Relaxed structures: WMoGe2Si2

Films of WMoGe2Si2 with (110) faces were cut to different thicknesses. Each has the bulk's composition, and bare surfaces. Indices refer to the conventional cell of the ordered crystal (C2/m). The in-plane lattice was held at the bulk's, and all atoms relaxed.

WMoGe2Si2 (C2/m), relaxed in PBE (GPAW):
{"group": "C2/m", "cell": {"a": 8.698, "b": 3.286, "c": 6.572, "beta": 112.03}, "sites": [["Ge", "4i", 0.1648, 0.5, 0.8296], ["Mo", "2a", 0, 0, 0], ["Si", "4i", 0.163, 0.5, 0.3356], ["W", "2c", 0, 0, 0.5]]}

The (110) surface of WMoGe2Si2 (C2/m), 6.1 Å film, relaxed in PBE (GPAW):
12
Lattice="6.5725 0.0001 0 -1.6313 4.3533 0 0 0 18.0961" pbc="T T F"
Ge 4.853 0.554 6.514
Si 1.73 0.518 6.709
W 1.669 3.046 7.609
Mo 4.936 3.052 7.586
Ge -0.012 1.239 8.485
Si 3.306 1.266 8.535
Si 0.004 3.717 9.561
Ge 3.322 3.744 9.611
W 1.641 1.937 10.487
Mo 4.946 1.931 10.51
Si 3.211 0.112 11.387
Ge 0.088 0.076 11.583

The (110) surface of WMoGe2Si2 (C2/m), 9.1 Å film, relaxed in PBE (GPAW):
18
Lattice="6.5725 0.0001 0 -1.6313 4.3533 0 0 0 21.1397" pbc="T T F"
Ge 4.877 0.527 6.504
Si 1.701 0.51 6.677
W 1.648 3.066 7.627
Mo 4.953 3.06 7.627
Ge 0 1.235 8.483
Si 3.293 1.264 8.5
Si 0.041 3.715 9.544
Ge 3.286 3.725 9.549
W 1.655 1.871 10.57
Mo 4.941 1.871 10.57
Ge 0.024 0.017 11.591
Si 3.269 0.027 11.595
Si 0.017 2.478 12.64
Ge 3.31 2.508 12.656
W 1.662 0.676 13.513
Mo 4.929 0.683 13.513
Si 1.609 3.232 14.463
Ge 5.006 3.215 14.635

The (110) surface of WMoGe2Si2 (C2/m), 12.2 Å film, relaxed in PBE (GPAW):
24
Lattice="6.5725 0.0001 0 -1.6313 4.3533 0 0 0 24.1833" pbc="T T F"
Ge 4.883 0.516 6.5
Si 1.698 0.502 6.67
W 1.648 3.06 7.622
Mo 4.953 3.051 7.631
Ge 0.001 1.224 8.481
Si 3.292 1.252 8.492
Si 0.043 3.702 9.535
Ge 3.285 3.712 9.546
W 1.651 1.858 10.588
Mo 4.946 1.855 10.603
Ge 0.029 0.009 11.584
Si 3.264 0.025 11.586
Si 0.046 2.476 12.597
Ge 3.281 2.492 12.599
W 1.659 0.643 13.595
Mo 4.937 0.646 13.58
Ge 4.966 3.142 14.637
Si 1.636 3.152 14.648
Si 0.018 1.249 15.692
Ge 3.309 1.277 15.703
W 0.031 3.794 16.561
Mo 3.298 3.803 16.552
Si 1.612 1.999 17.514
Ge 5 1.985 17.683
